Computed properties of MgYSc (P4/nmm)

The starting structure is a calculated one from the Alexandria database (agm005617644).

Structure relaxed by r2SCAN in our DFT code. Relaxed separately: the hybrid HSE06 (our DFT code).

Computing times, on virtual CPUs of a shared AMD EPYC server
Method | k-points | One run
r2SCAN (our DFT code) | 12×12×3 | 54 s on 1 CPU
TM (VASP) | 12×12×3 | not given
SCAN (VASP) | 12×12×3 | not given
HSE06 (our DFT code) | 10×10×3 | 43 s on 6 CPUs
One run is the wall time to compute the 6-atom cell from scratch, at fixed geometry with those k-points, plus any analysis of its bands, orbitals and charges, which differs between methods.

The plasma energy is the unscreened one, from the bands' slopes on the Fermi surface, which was sampled on a fine grid of its own, and not on the k-mesh. It is not the plasmon's energy, which is shifted by transitions between bands. Among metals that have been measured, Drude fits to optical data mostly come within 10% of such values for simple and noble metals. They are up to about 40% lower for transition metals and their compounds, and lower still for strongly correlated ones. The mean over directions is a root mean square, and can be far from the value in any one direction: here the values in the basal plane and along c differ by a factor of up to 2.0. The resistivity is only the part that phonons cause in a perfect, ordered crystal, by the Boltzmann equation with harmonic phonons and no thermal expansion. In tests, half of 74 compounds measured 1.1 to 2 times r2SCAN's value, or 1.2 to 2.1 times PBEsol's, in part from their defects. A quarter measured more, carbides often several times as much, and a few about a third less than was computed. The mean over directions is the inverse of the mean conductivity, and is near a polycrystal's value. HSE06 tends to make a metal's bands too wide and its moments too large, so a GGA is often nearer to measurement.

The crystal is tetragonal (P4/nmm). Its primitive cell in extended XYZ format, in Å:
6
Lattice="3.4006 0 0 0 3.4006 0 0 0 13.9334" pbc="T T T"
Mg 1.7 0 12.953
Mg 0 1.7 0.981
Sc 1.7 0 8.076
Sc 0 1.7 5.857
Y 1.7 0 3.379
Y 0 1.7 10.555

Formation energy (eV/atom): r2SCAN gives −0.012, HSE06 gives −0.006
Volume per atom (Å³): r2SCAN gives 26.86, HSE06 gives 27.19
Resistivity from phonons at 300 K (mean over directions), in μΩ cm: r2SCAN gives 56.2
Drude plasma energy (mean over directions), in eV: r2SCAN gives 3.33

It has no band gap in r2SCAN, and the states at the Fermi level are mainly Sc d and Y d. It has none in HSE06 either. LDA in the program Quantum ESPRESSO disagrees on the volume per atom, giving 24.52 Å³. PBEsol in our DFT code disagrees on the resistivity from phonons at 300 K (mean over directions), giving 40.8 μΩ cm.

At 0 K, r2SCAN finds no imaginary vibration in a supercell of 192 atoms.